Computed properties of Ru2Ir4CoCu (C222)

Ru2Ir4CoCu was derived from RuIr2Co (I-4m2) by replacing 50% of the Co by Cu in an ordered pattern.

How was it computed?
Structure relaxed by r2SCAN in our DFT code. Relaxed separately: the hybrid HSE06 (our DFT code) and PBEsol (our DFT code).

Computing times, on virtual CPUs of a shared AMD EPYC server
Method | k-points | One run
r2SCAN (our DFT code) | 8×8×7 | 2.2 min on 2 CPUs
PBEsol (our DFT code) | 8×8×7 | 96 s on 2 CPUs
MS-B86bl (VASP) | 8×8×7 | not given
LAK (VASP) | 8×8×7 | not given
HSE06 (our DFT code) | 7×7×6 | 2.4 min on 12 CPUs
One run is the wall time to compute the 8-atom cell from scratch, at fixed geometry with those k-points, plus any analysis of its bands, orbitals and charges, which differs between methods.

r2SCAN tends to overstate a metal's moments. HSE06 tends to make a metal's bands too wide and its moments too large, so a GGA is often nearer to measurement. Bulk Ru2Ir4CoCu was computed with parallel spins. At its relaxed geometry under PBEsol, one antiparallel start ends within 15 meV per magnetic atom, so the true order is left open. That test may not hold for r2SCAN, which finds much larger moments.

Where are the atoms?
data_Ru2Ir4CoCu
_symmetry_space_group_name_H-M 'C222'
_symmetry_Int_Tables_number 21
_cell_length_a 5.313
_cell_length_b 7.604
_cell_length_c 5.307
_cell_angle_alpha 90
_cell_angle_beta 90
_cell_angle_gamma 90
loop_
_atom_site_label
_atom_site_fract_x
_atom_site_fract_y
_atom_site_fract_z
Cu1 0 0 0
Co1 0 0.5 0.5
Ru1 0.25 0.25 0.2515
Ir1 0 0.5 0
Ir2 0 0 0.5
Ir3 0.25 0.25 0.7489

What does the calculation predict?
Formation energy (eV/atom): r2SCAN gives 0.096, PBEsol gives 0.098
Spin moment per atom (μB): r2SCAN gives 0.37, HSE06 gives 0.61, PBEsol gives 0.04
Volume per atom (Å³): r2SCAN gives 13.40, PBEsol gives 13.12
Bulk modulus (GPa): r2SCAN gives 305, PBEsol gives 323

It has no band gap in r2SCAN, and the states at the Fermi level are mainly Ir d and Ru d. It has none in HSE06 either.

What is known of its stability?
At 0 K, PBEsol finds no imaginary vibration at the zone centre, though HSE06 finds it unstable, with imaginary vibration at the zone centre (down to 381i cm⁻¹). In r2SCAN it is unstable against its elements.